Relaxed structures: K4AuCl3

In K4AuCl3, a fraction x of the K atoms was replaced by Cs. Every composition used one cell of 8 atoms with 4 of these sites, and the atoms and the lattice relaxed.

K4AuCl3 (Pm-3m), relaxed in LDA (our DFT code):
{"group": "Pm-3m", "cell": {"a": 6.161}, "sites": [["Au", "1b", 0.5, 0.5, 0.5], ["Cl", "3d", 0, 0, 0.5], ["K", "1a", 0, 0, 0], ["K", "3c", 0, 0.5, 0.5]]}

K4AuCl3 (Pm-3m), relaxed in BEEF-vdW (VASP):
{"group": "Pm-3m", "cell": {"a": 6.578}, "sites": [["Au", "1b", 0.5, 0.5, 0.5], ["Cl", "3d", 0, 0, 0.5], ["K", "1a", 0, 0, 0], ["K", "3c", 0, 0.5, 0.5]]}

K4AuCl3 (Pm-3m), relaxed in r2SCAN+SOC (our DFT code):
{"group": "Pm-3m", "cell": {"a": 6.395}, "sites": [["Au", "1b", 0.5, 0.5, 0.5], ["Cl", "3d", 0, 0, 0.5], ["K", "1a", 0, 0, 0], ["K", "3c", 0, 0.5, 0.5]]}

K4AuCl3 (Pm-3m), relaxed in N12-SX (VASP):
{"group": "Pm-3m", "cell": {"a": 6.433}, "sites": [["Au", "1b", 0.5, 0.5, 0.5], ["Cl", "3d", 0, 0, 0.5], ["K", "1a", 0, 0, 0], ["K", "3c", 0, 0.5, 0.5]]}

CsK3AuCl3 (Pm-3m), relaxed in PBEsol (VASP):
{"group": "Pm-3m", "cell": {"a": 6.562}, "sites": [["Au", "1b", 0.5, 0.5, 0.5], ["Cl", "3d", 0, 0, 0.5], ["Cs", "1a", 0, 0, 0], ["K", "3c", 0, 0.5, 0.5]]}

CsK3AuCl3 (Pm-3m), relaxed in LDA (our DFT code):
{"group": "Pm-3m", "cell": {"a": 6.384}, "sites": [["Au", "1b", 0.5, 0.5, 0.5], ["Cl", "3d", 0, 0, 0.5], ["Cs", "1a", 0, 0, 0], ["K", "3c", 0, 0.5, 0.5]]}

CsK3AuCl3 (Pm-3m), relaxed in BEEF-vdW (VASP):
{"group": "Pm-3m", "cell": {"a": 6.79}, "sites": [["Au", "1b", 0.5, 0.5, 0.5], ["Cl", "3d", 0, 0, 0.5], ["Cs", "1a", 0, 0, 0], ["K", "3c", 0, 0.5, 0.5]]}

Cs2K2AuCl3 (P4/mmm), relaxed in PBEsol (VASP):
{"group": "P4/mmm", "cell": {"a": 6.723, "c": 6.702}, "sites": [["Au", "1d", 0.5, 0.5, 0.5], ["Cl", "1b", 0, 0, 0.5], ["Cl", "2f", 0, 0.5, 0], ["Cs", "1a", 0, 0, 0], ["Cs", "1c", 0.5, 0.5, 0], ["K", "2e", 0, 0.5, 0.5]]}

Cs2K2AuCl3 (P4/mmm), relaxed in r2SCAN (our DFT code):
{"group": "P4/mmm", "cell": {"a": 6.803, "c": 6.797}, "sites": [["Au", "1d", 0.5, 0.5, 0.5], ["Cl", "1b", 0, 0, 0.5], ["Cl", "2f", 0, 0.5, 0], ["Cs", "1a", 0, 0, 0], ["Cs", "1c", 0.5, 0.5, 0], ["K", "2e", 0, 0.5, 0.5]]}

Cs2K2AuCl3 (P4/mmm), relaxed in LDA (our DFT code):
{"group": "P4/mmm", "cell": {"a": 6.548, "c": 6.514}, "sites": [["Au", "1d", 0.5, 0.5, 0.5], ["Cl", "1b", 0, 0, 0.5], ["Cl", "2f", 0, 0.5, 0], ["Cs", "1a", 0, 0, 0], ["Cs", "1c", 0.5, 0.5, 0], ["K", "2e", 0, 0.5, 0.5]]}

Cs2K2AuCl3 (P4/mmm), relaxed in BEEF-vdW (VASP):
{"group": "P4/mmm", "cell": {"a": 6.952, "c": 6.98}, "sites": [["Au", "1d", 0.5, 0.5, 0.5], ["Cl", "1b", 0, 0, 0.5], ["Cl", "2f", 0, 0.5, 0], ["Cs", "1a", 0, 0, 0], ["Cs", "1c", 0.5, 0.5, 0], ["K", "2e", 0, 0.5, 0.5]]}

Cs2K2AuCl3 (P4/mmm), relaxed in r2SCAN+SOC (our DFT code):
{"group": "P4/mmm", "cell": {"a": 6.803, "c": 6.792}, "sites": [["Au", "1d", 0.5, 0.5, 0.5], ["Cl", "1b", 0, 0, 0.5], ["Cl", "2f", 0, 0.5, 0], ["Cs", "1a", 0, 0, 0], ["Cs", "1c", 0.5, 0.5, 0], ["K", "2e", 0, 0.5, 0.5]]}

Cs2K2AuCl3 (P4/mmm), relaxed in N12-SX (VASP):
{"group": "P4/mmm", "cell": {"a": 6.829, "c": 6.846}, "sites": [["Au", "1d", 0.5, 0.5, 0.5], ["Cl", "1b", 0, 0, 0.5], ["Cl", "2f", 0, 0.5, 0], ["Cs", "1a", 0, 0, 0], ["Cs", "1c", 0.5, 0.5, 0], ["K", "2e", 0, 0.5, 0.5]]}

Cs3KAuCl3 (P4/mmm), relaxed in PBEsol (VASP):
{"group": "P4/mmm", "cell": {"a": 6.839, "c": 6.846}, "sites": [["Au", "1d", 0.5, 0.5, 0.5], ["Cl", "1b", 0, 0, 0.5], ["Cl", "2f", 0, 0.5, 0], ["Cs", "1a", 0, 0, 0], ["Cs", "2e", 0, 0.5, 0.5], ["K", "1c", 0.5, 0.5, 0]]}

Cs3KAuCl3 (P4/mmm), relaxed in r2SCAN (our DFT code):
{"group": "P4/mmm", "cell": {"a": 6.946, "c": 6.94}, "sites": [["Au", "1d", 0.5, 0.5, 0.5], ["Cl", "1b", 0, 0, 0.5], ["Cl", "2f", 0, 0.5, 0], ["Cs", "1a", 0, 0, 0], ["Cs", "2e", 0, 0.5, 0.5], ["K", "1c", 0.5, 0.5, 0]]}

Cs3KAuCl3 (P4/mmm), relaxed in LDA (our DFT code):
{"group": "P4/mmm", "cell": {"a": 6.654, "c": 6.676}, "sites": [["Au", "1d", 0.5, 0.5, 0.5], ["Cl", "1b", 0, 0, 0.5], ["Cl", "2f", 0, 0.5, 0], ["Cs", "1a", 0, 0, 0], ["Cs", "2e", 0, 0.5, 0.5], ["K", "1c", 0.5, 0.5, 0]]}

Cs3KAuCl3 (P4/mmm), relaxed in BEEF-vdW (VASP):
{"group": "P4/mmm", "cell": {"a": 7.125, "c": 7.088}, "sites": [["Au", "1d", 0.5, 0.5, 0.5], ["Cl", "1b", 0, 0, 0.5], ["Cl", "2f", 0, 0.5, 0], ["Cs", "1a", 0, 0, 0], ["Cs", "2e", 0, 0.5, 0.5], ["K", "1c", 0.5, 0.5, 0]]}

Cs4AuCl3 (Pm-3m), relaxed in PBEsol (VASP):
{"group": "Pm-3m", "cell": {"a": 6.947}, "sites": [["Au", "1b", 0.5, 0.5, 0.5], ["Cl", "3d", 0, 0, 0.5], ["Cs", "1a", 0, 0, 0], ["Cs", "3c", 0, 0.5, 0.5]]}

Cs4AuCl3 (Pm-3m), relaxed in r2SCAN (our DFT code):
{"group": "Pm-3m", "cell": {"a": 7.066}, "sites": [["Au", "1b", 0.5, 0.5, 0.5], ["Cl", "3d", 0, 0, 0.5], ["Cs", "1a", 0, 0, 0], ["Cs", "3c", 0, 0.5, 0.5]]}

Cs4AuCl3 (Pm-3m), relaxed in LDA (our DFT code):
{"group": "Pm-3m", "cell": {"a": 6.764}, "sites": [["Au", "1b", 0.5, 0.5, 0.5], ["Cl", "3d", 0, 0, 0.5], ["Cs", "1a", 0, 0, 0], ["Cs", "3c", 0, 0.5, 0.5]]}

Cs4AuCl3 (Pm-3m), relaxed in BEEF-vdW (VASP):
{"group": "Pm-3m", "cell": {"a": 7.249}, "sites": [["Au", "1b", 0.5, 0.5, 0.5], ["Cl", "3d", 0, 0, 0.5], ["Cs", "1a", 0, 0, 0], ["Cs", "3c", 0, 0.5, 0.5]]}

Cs4AuCl3 (Pm-3m), relaxed in r2SCAN+SOC (our DFT code):
{"group": "Pm-3m", "cell": {"a": 7.062}, "sites": [["Au", "1b", 0.5, 0.5, 0.5], ["Cl", "3d", 0, 0, 0.5], ["Cs", "1a", 0, 0, 0], ["Cs", "3c", 0, 0.5, 0.5]]}

Cs4AuCl3 (Pm-3m), relaxed in N12-SX (VASP):
{"group": "Pm-3m", "cell": {"a": 7.113}, "sites": [["Au", "1b", 0.5, 0.5, 0.5], ["Cl", "3d", 0, 0, 0.5], ["Cs", "1a", 0, 0, 0], ["Cs", "3c", 0, 0.5, 0.5]]}
